Computed properties of Ti4Mn3Fe (P4/mmm)

The starting structure is a calculated one from the Alexandria database (agm005981337).

How was it computed?
Structure relaxed by r2SCAN in the program VASP. Relaxed separately: PBEsol (VASP) and the machine-learned potential PET-OMat-S.

Computing times, on virtual CPUs of a shared AMD EPYC server
Method | k-points | One run
r2SCAN (VASP) | 12×12×3 | not given
r2SCAN (GPAW) | 12×12×3 | 2.8 min on 8 CPUs
PBEsol (VASP) | 12×12×3 | not given
r2SCAN-L (VASP) | 12×12×3 | not given
LAK (VASP) | 12×12×3 | not given
PET-OMat-S | n/a | under 1 s on 1 CPU
One run is the wall time to compute the 8-atom cell from scratch, at fixed geometry with those k-points, plus any analysis of its bands, orbitals and charges, which differs between methods.

The properties listed below are for a state with no moment on Fe or Mn. The formation energy's elemental references include antiferromagnetic fcc Mn. The density of states is a broadened average over interpolated bands, and can be 20% or more from the value at the Fermi level itself.

What does the calculation predict?
Property | r2SCAN | PBEsol | PET-OMat-S
Formation energy (eV/atom) | −0.097 | −0.338 | −0.324
Volume per atom (Å³) | 12.93 | 12.59 | 13.21
Bulk modulus (GPa) | n/a | n/a | 161
Density of states at E_F (states/eV per atom) | 0.94 | 0.90 | n/a

It has no band gap in r2SCAN, and the states at the Fermi level are mainly Mn d.

What is known of its stability?
At 0 K, PET-OMat-S finds no imaginary vibration in a supercell of 32 atoms.

Where are the atoms?
data_Ti4Mn3Fe
_symmetry_space_group_name_H-M 'P4/mmm'
_symmetry_Int_Tables_number 123
_cell_length_a 2.954
_cell_length_b 2.954
_cell_length_c 11.858
_cell_angle_alpha 90
_cell_angle_beta 90
_cell_angle_gamma 90
loop_
_atom_site_label
_atom_site_fract_x
_atom_site_fract_y
_atom_site_fract_z
Ti1 0 0 0.1258
Ti2 0 0 0.3753
Mn1 0.5 0.5 0
Mn2 0.5 0.5 0.251
Fe1 0.5 0.5 0.5